Relaxed structures: Ru4Pt3

Films of Ru4Pt3 with (110) faces were cut to different thicknesses. Each has the bulk's composition, and bare surfaces. Indices refer to the conventional cell of the ordered crystal (I4/mmm). On the cubic axes of the simpler crystal in which Ru and Pt aren't told apart, (110) is of the type {100}. The in-plane lattice was held at the bulk's, and all atoms relaxed.

The (110) surface of Ru4Pt3 (I4/mmm), 3.8 Å film, relaxed in r2SCAN:
14
Lattice="3.8301 0 0 -1.9151 13.6151 0 0 0 14.9059" pbc="T T F"
Pt 1.915 0 6.498
Pt 0 5.835 6.454
Pt 1.915 7.78 6.454
Ru 0 1.966 6.668
Ru 1.915 3.919 6.702
Ru 0 9.696 6.702
Ru 1.915 11.649 6.668
Ru 1.915 1.966 8.238
Ru 0 3.919 8.204
Ru 1.915 9.696 8.204
Ru 0 11.649 8.238
Pt 0 0 8.408
Pt 1.915 5.835 8.452
Pt 0 7.78 8.452

The (110) surface of Ru4Pt3 (I4/mmm), 3.8 Å film, relaxed in PBEsol:
14
Lattice="3.8126 0 0 -1.9063 13.53 0 0 0 14.9059" pbc="T T F"
Pt 1.906 0 6.508
Pt 0 5.795 6.47
Pt 1.906 7.735 6.47
Ru 0 1.954 6.659
Ru 1.906 3.883 6.693
Ru 0 9.647 6.693
Ru 1.906 11.576 6.659
Ru 1.906 1.954 8.247
Ru 0 3.883 8.213
Ru 1.906 9.647 8.213
Ru 0 11.576 8.247
Pt 0 0 8.398
Pt 1.906 5.795 8.436
Pt 0 7.735 8.436

The (110) surface of Ru4Pt3 (I4/mmm), 5.7 Å film, relaxed in r2SCAN:
21
Lattice="3.8301 0 0 -1.9151 13.6151 0 0 0 16.8118" pbc="T T F"
Pt 1.915 0 6.529
Pt 0 5.779 6.513
Pt 1.915 7.836 6.513
Ru 0 2.01 6.586
Ru 1.915 3.792 6.599
Ru 0 9.823 6.599
Ru 1.915 11.605 6.586
Pt 0 0 8.406
Ru 1.915 2.034 8.406
Ru 0 3.753 8.406
Pt 1.915 5.763 8.406
Pt 0 7.852 8.406
Ru 1.915 9.863 8.406
Ru 0 11.582 8.406
Ru 0 2.01 10.226
Ru 1.915 3.792 10.212
Ru 0 9.823 10.212
Ru 1.915 11.605 10.226
Pt 1.915 0 10.283
Pt 0 5.779 10.299
Pt 1.915 7.836 10.299

The (110) surface of Ru4Pt3 (I4/mmm), 5.7 Å film, relaxed in PBEsol:
21
Lattice="3.8126 0 0 -1.9063 13.53 0 0 0 16.8118" pbc="T T F"
Pt 1.906 0 6.54
Pt 0 5.747 6.52
Pt 1.906 7.783 6.52
Ru 0 1.994 6.59
Ru 1.906 3.776 6.605
Ru 0 9.754 6.605
Ru 1.906 11.536 6.59
Pt 0 0 8.406
Ru 1.906 2.014 8.406
Ru 0 3.741 8.406
Pt 1.906 5.733 8.406
Pt 0 7.797 8.406
Ru 1.906 9.789 8.406
Ru 0 11.516 8.406
Ru 0 1.994 10.221
Ru 1.906 3.776 10.207
Ru 0 9.754 10.207
Ru 1.906 11.536 10.221
Pt 1.906 0 10.272
Pt 0 5.747 10.292
Pt 1.906 7.783 10.292

The (110) surface of Ru4Pt3 (I4/mmm), 7.6 Å film, relaxed in r2SCAN:
28
Lattice="3.8301 0 0 -1.9151 13.6151 0 0 0 18.7177" pbc="T T F"
Pt 1.915 0 6.536
Pt 0 5.768 6.489
Pt 1.915 7.848 6.489
Ru 0 1.975 6.596
Ru 1.915 3.824 6.599
Ru 0 9.791 6.599
Ru 1.915 11.64 6.596
Ru 0 3.776 8.321
Ru 1.915 9.839 8.321
Pt 0 0 8.404
Ru 1.915 2.027 8.353
Pt 1.915 5.764 8.401
Pt 0 7.851 8.401
Ru 0 11.588 8.353
Pt 1.915 0 10.313
Pt 0 5.764 10.317
Pt 1.915 7.851 10.317
Ru 0 2.027 10.365
Ru 1.915 3.776 10.397
Ru 0 9.839 10.397
Ru 1.915 11.588 10.365
Ru 1.915 1.975 12.122
Ru 0 3.824 12.119
Ru 1.915 9.791 12.119
Ru 0 11.64 12.122
Pt 0 0 12.181
Pt 1.915 5.768 12.229
Pt 0 7.848 12.229

The (110) surface of Ru4Pt3 (I4/mmm), 7.6 Å film, relaxed in PBEsol:
28
Lattice="3.8126 0 0 -1.9063 13.53 0 0 0 18.7177" pbc="T T F"
Pt 0 5.74 6.504
Pt 1.906 7.79 6.504
Pt 1.906 0 6.551
Ru 0 1.963 6.606
Ru 1.906 3.801 6.609
Ru 0 9.729 6.609
Ru 1.906 11.567 6.606
Ru 0 3.762 8.333
Ru 1.906 9.768 8.333
Pt 0 0 8.407
Ru 1.906 2.009 8.361
Pt 1.906 5.73 8.404
Pt 0 7.8 8.404
Ru 0 11.521 8.361
Pt 1.906 0 10.31
Pt 0 5.73 10.314
Pt 1.906 7.8 10.314
Ru 0 2.009 10.356
Ru 1.906 3.762 10.384
Ru 0 9.768 10.384
Ru 1.906 11.521 10.356
Ru 1.906 1.963 12.111
Ru 0 3.801 12.109
Ru 1.906 9.729 12.109
Ru 0 11.567 12.111
Pt 0 0 12.167
Pt 1.906 5.74 12.213
Pt 0 7.79 12.213

The (110) surface of Ru4Pt3 (I4/mmm), 9.5 Å film, relaxed in r2SCAN:
35
Lattice="3.8301 0 0 -1.9151 13.6151 0 0 0 20.6235" pbc="T T F"
Pt 1.915 0 6.523
Pt 0 5.773 6.492
Pt 1.915 7.842 6.492
Ru 0 1.975 6.583
Ru 1.915 3.801 6.596
Ru 0 9.814 6.596
Ru 1.915 11.64 6.583
Pt 0 0 8.42
Ru 1.915 2.036 8.367
Ru 0 3.751 8.353
Pt 1.915 5.758 8.392
Pt 0 7.857 8.392
Ru 1.915 9.864 8.353
Ru 0 11.579 8.367
Pt 1.915 0 10.312
Ru 0 2.027 10.312
Ru 1.915 3.771 10.312
Pt 0 5.747 10.312
Pt 1.915 7.868 10.312
Ru 0 9.844 10.312
Ru 1.915 11.588 10.312
Pt 0 0 12.204
Pt 1.915 5.758 12.231
Pt 0 7.857 12.231
Ru 1.915 2.036 12.256
Ru 0 3.751 12.27
Ru 1.915 9.864 12.27
Ru 0 11.579 12.256
Ru 0 1.975 14.041
Ru 1.915 3.801 14.027
Ru 0 9.814 14.027
Ru 1.915 11.64 14.041
Pt 1.915 0 14.1
Pt 0 5.773 14.131
Pt 1.915 7.842 14.131

The (110) surface of Ru4Pt3 (I4/mmm), 9.5 Å film, relaxed in PBEsol:
35
Lattice="3.8126 0 0 -1.9063 13.53 0 0 0 20.6235" pbc="T T F"
Pt 1.906 0 6.545
Pt 0 5.74 6.511
Pt 1.906 7.79 6.511
Ru 0 1.964 6.598
Ru 1.906 3.781 6.61
Ru 0 9.749 6.61
Ru 1.906 11.566 6.598
Pt 0 0 8.424
Ru 1.906 2.015 8.379
Ru 0 3.74 8.366
Pt 1.906 5.727 8.399
Pt 0 7.803 8.399
Ru 1.906 9.79 8.366
Ru 0 11.515 8.379
Pt 1.906 0 10.312
Ru 0 2.008 10.312
Ru 1.906 3.758 10.312
Pt 0 5.717 10.312
Pt 1.906 7.813 10.312
Ru 0 9.772 10.312
Ru 1.906 11.522 10.312
Pt 0 0 12.199
Ru 1.906 2.015 12.244
Pt 1.906 5.727 12.225
Pt 0 7.803 12.225
Ru 0 11.515 12.244
Ru 0 3.74 12.258
Ru 1.906 9.79 12.258
Ru 0 1.964 14.026
Ru 1.906 3.781 14.014
Ru 0 9.749 14.014
Ru 1.906 11.566 14.026
Pt 1.906 0 14.078
Pt 0 5.74 14.113
Pt 1.906 7.79 14.113
